Relaxed structures: Mo2GaC

A uniaxial stress strained Mo2GaC along [1-100]. Positive strain is tensile. The atoms and the rest of the lattice relaxed, so that the only stress is the imposed one.

Mo2GaC (P63/mmc), relaxed in AM05 (VASP):
{"group": "P6_3/mmc", "cell": {"a": 3.021, "c": 13.112}, "sites": [["C", "2a", 0, 0, 0], ["Ga", "2c", "1/3", "2/3", 0.25], ["Mo", "4f", "1/3", "2/3", 0.5889]]}

Mo2GaC (P63/mmc), -2% uniaxial strain along [1-100], relaxed in r2SCAN (our DFT code):
{"group": "Cmcm", "cell": {"a": 3.055, "b": 5.186, "c": 13.237}, "sites": [["C", "4a", 0, 0, 0], ["Ga", "4c", 0, 0.3305, 0.25], ["Mo", "8f", 0, 0.3343, 0.5897]]}

Mo2GaC (P63/mmc), -2% uniaxial strain along [1-100], relaxed in PBEsol (our DFT code):
{"group": "Cmcm", "cell": {"a": 3.032, "b": 5.144, "c": 13.217}, "sites": [["C", "4a", 0, 0, 0], ["Ga", "4c", 0, 0.3301, 0.25], ["Mo", "8f", 0, 0.3346, 0.5896]]}

Mo2GaC (P63/mmc), -2% uniaxial strain along [1-100], relaxed in AM05 (VASP):
{"group": "Cmcm", "cell": {"a": 3.023, "b": 5.128, "c": 13.242}, "sites": [["C", "4a", 0, 0, 0], ["Ga", "4c", 0, 0.33, 0.25], ["Mo", "8f", 0, 0.3346, 0.5895]]}

Mo2GaC (P63/mmc), -2% uniaxial strain along [1-100], relaxed in HSE06 (our DFT code):
{"group": "Cmcm", "cell": {"a": 3.036, "b": 5.148, "c": 13.239}, "sites": [["C", "4a", 0, 0, 0], ["Ga", "4c", 0, 0.3307, 0.25], ["Mo", "8f", 0, 0.334, 0.5886]]}

Mo2GaC (P63/mmc), -1% uniaxial strain along [1-100], relaxed in r2SCAN (our DFT code):
{"group": "Cmcm", "cell": {"a": 3.054, "b": 5.239, "c": 13.168}, "sites": [["C", "4a", 0, 0, 0], ["Ga", "4c", 0, 0.332, 0.25], ["Mo", "8f", 0, 0.3338, 0.5894]]}

Mo2GaC (P63/mmc), -1% uniaxial strain along [1-100], relaxed in PBEsol (our DFT code):
{"group": "Cmcm", "cell": {"a": 3.031, "b": 5.197, "c": 13.152}, "sites": [["C", "4a", 0, 0, 0], ["Ga", "4c", 0, 0.3318, 0.25], ["Mo", "8f", 0, 0.3339, 0.5893]]}

Mo2GaC (P63/mmc), -1% uniaxial strain along [1-100], relaxed in AM05 (VASP):
{"group": "Cmcm", "cell": {"a": 3.022, "b": 5.18, "c": 13.179}, "sites": [["C", "4a", 0, 0, 0], ["Ga", "4c", 0, 0.3318, 0.25], ["Mo", "8f", 0, 0.3339, 0.5892]]}

Mo2GaC (P63/mmc), -1% uniaxial strain along [1-100], relaxed in HSE06 (our DFT code):
{"group": "Cmcm", "cell": {"a": 3.033, "b": 5.201, "c": 13.179}, "sites": [["C", "4a", 0, 0, 0], ["Ga", "4c", 0, 0.3322, 0.25], ["Mo", "8f", 0, 0.3336, 0.5884]]}

Mo2GaC (P63/mmc), +1% uniaxial strain along [1-100], relaxed in r2SCAN (our DFT code):
{"group": "Cmcm", "cell": {"a": 3.056, "b": 5.345, "c": 13.018}, "sites": [["C", "4a", 0, 0, 0], ["Ga", "4c", 0, 0.3344, 0.25], ["Mo", "8f", 0, 0.333, 0.5888]]}

Mo2GaC (P63/mmc), +1% uniaxial strain along [1-100], relaxed in PBEsol (our DFT code):
{"group": "Cmcm", "cell": {"a": 3.03, "b": 5.302, "c": 13.011}, "sites": [["C", "4a", 0, 0, 0], ["Ga", "4c", 0, 0.3346, 0.25], ["Mo", "8f", 0, 0.3329, 0.5887]]}

Mo2GaC (P63/mmc), +1% uniaxial strain along [1-100], relaxed in AM05 (VASP):
{"group": "Cmcm", "cell": {"a": 3.021, "b": 5.285, "c": 13.044}, "sites": [["C", "4a", 0, 0, 0], ["Ga", "4c", 0, 0.3347, 0.25], ["Mo", "8f", 0, 0.3329, 0.5886]]}

Mo2GaC (P63/mmc), +1% uniaxial strain along [1-100], relaxed in HSE06 (our DFT code):
{"group": "Cmcm", "cell": {"a": 3.037, "b": 5.306, "c": 13.021}, "sites": [["C", "4a", 0, 0, 0], ["Ga", "4c", 0, 0.3342, 0.25], ["Mo", "8f", 0, 0.3333, 0.5878]]}

Mo2GaC (P63/mmc), +2% uniaxial strain along [1-100], relaxed in r2SCAN (our DFT code):
{"group": "Cmcm", "cell": {"a": 3.056, "b": 5.398, "c": 12.942}, "sites": [["C", "4a", 0, 0, 0], ["Ga", "4c", 0, 0.3354, 0.25], ["Mo", "8f", 0, 0.3327, 0.5886]]}

Mo2GaC (P63/mmc), +2% uniaxial strain along [1-100], relaxed in PBEsol (our DFT code):
{"group": "Cmcm", "cell": {"a": 3.03, "b": 5.354, "c": 12.941}, "sites": [["C", "4a", 0, 0, 0], ["Ga", "4c", 0, 0.3357, 0.25], ["Mo", "8f", 0, 0.3325, 0.5885]]}

Mo2GaC (P63/mmc), +2% uniaxial strain along [1-100], relaxed in AM05 (VASP):
{"group": "Cmcm", "cell": {"a": 3.02, "b": 5.337, "c": 12.975}, "sites": [["C", "4a", 0, 0, 0], ["Ga", "4c", 0, 0.3359, 0.25], ["Mo", "8f", 0, 0.3325, 0.5884]]}

Mo2GaC (P63/mmc), +2% uniaxial strain along [1-100], relaxed in HSE06 (our DFT code):
{"group": "Cmcm", "cell": {"a": 3.039, "b": 5.358, "c": 12.938}, "sites": [["C", "4a", 0, 0, 0], ["Ga", "4c", 0, 0.3351, 0.25], ["Mo", "8f", 0, 0.3333, 0.5876]]}

Mo2GaC (P63/mmc), +2% uniaxial strain along [1-100], other dimensions held, relaxed in r2SCAN (our DFT code):
{"group": "Cmcm", "cell": {"a": 3.055, "b": 5.398, "c": 13.093}, "sites": [["C", "4a", 0, 0, 0], ["Ga", "4c", 0, 0.3351, 0.25], ["Mo", "8f", 0, 0.3327, 0.5881]]}

Mo2GaC (P63/mmc), +2% uniaxial strain along [1-100], other dimensions held, relaxed in PBEsol (our DFT code):
{"group": "Cmcm", "cell": {"a": 3.031, "b": 5.354, "c": 13.082}, "sites": [["C", "4a", 0, 0, 0], ["Ga", "4c", 0, 0.3354, 0.25], ["Mo", "8f", 0, 0.3325, 0.5881]]}

Mo2GaC (P63/mmc), +2% uniaxial strain along [1-100], other dimensions held, relaxed in AM05 (VASP):
{"group": "Cmcm", "cell": {"a": 3.021, "b": 5.337, "c": 13.112}, "sites": [["C", "4a", 0, 0, 0], ["Ga", "4c", 0, 0.3356, 0.25], ["Mo", "8f", 0, 0.3325, 0.5879]]}

Mo2GaC (P63/mmc), +2% uniaxial strain along [1-100], other dimensions held, relaxed in HSE06 (our DFT code):
{"group": "Cmcm", "cell": {"a": 3.033, "b": 5.358, "c": 13.111}, "sites": [["C", "4a", 0, 0, 0], ["Ga", "4c", 0, 0.3348, 0.25], ["Mo", "8f", 0, 0.3333, 0.5872]]}
